Relaxed structures: LaFeSi2

In LaFeSi2, every Fe atom was replaced by Co or Ru. Each began in the structure of LaFeSi2, and the atoms and the lattice relaxed within its symmetry.

LaFeSi2 (Cmcm), relaxed in PBEsol:
{"group": "Cmcm", "cell": {"a": 4.117, "b": 16.934, "c": 4.015}, "sites": [["Fe", "4c", 0, 0.25, 0.75], ["La", "4c", 0, 0.1082, 0.25], ["Si", "4c", 0, 0.3098, 0.25], ["Si", "4c", 0, 0.462, 0.25]]}

LaCoSi2 (Cmcm), spin-polarized, relaxed in PBEsol:
{"group": "Cmcm", "cell": {"a": 4.105, "b": 16.934, "c": 4.006}, "sites": [["Co", "4c", 0, 0.2499, 0.25], ["La", "4c", 0, 0.1069, 0.75], ["Si", "4c", 0, 0.3125, 0.75], ["Si", "4c", 0, 0.4619, 0.75]]}

LaRuSi2 (Cmcm), relaxed in r2SCAN:
{"group": "Cmcm", "cell": {"a": 4.316, "b": 17.07, "c": 4.171}, "sites": [["La", "4c", 0, 0.1049, 0.25], ["Ru", "4c", 0, 0.2494, 0.75], ["Si", "4c", 0, 0.3128, 0.25], ["Si", "4c", 0, 0.4637, 0.25]]}

LaRuSi2 (Cmcm), held on the lattice of LaFeSi2, relaxed in PBEsol:
{"group": "Cmcm", "cell": {"a": 4.117, "b": 16.934, "c": 4.015}, "sites": [["La", "4c", 0, 0.1037, 0.75], ["Ru", "4c", 0, 0.2494, 0.25], ["Si", "4c", 0, 0.3172, 0.75], ["Si", "4c", 0, 0.4637, 0.75]]}

LaRuSi2 (Cmcm), held on the lattice of LaFeSi2, relaxed in r2SCAN:
{"group": "Cmcm", "cell": {"a": 4.163, "b": 17.166, "c": 4.038}, "sites": [["La", "4c", 0, 0.1039, 0.75], ["Ru", "4c", 0, 0.2493, 0.25], ["Si", "4c", 0, 0.3151, 0.75], ["Si", "4c", 0, 0.4637, 0.75]]}
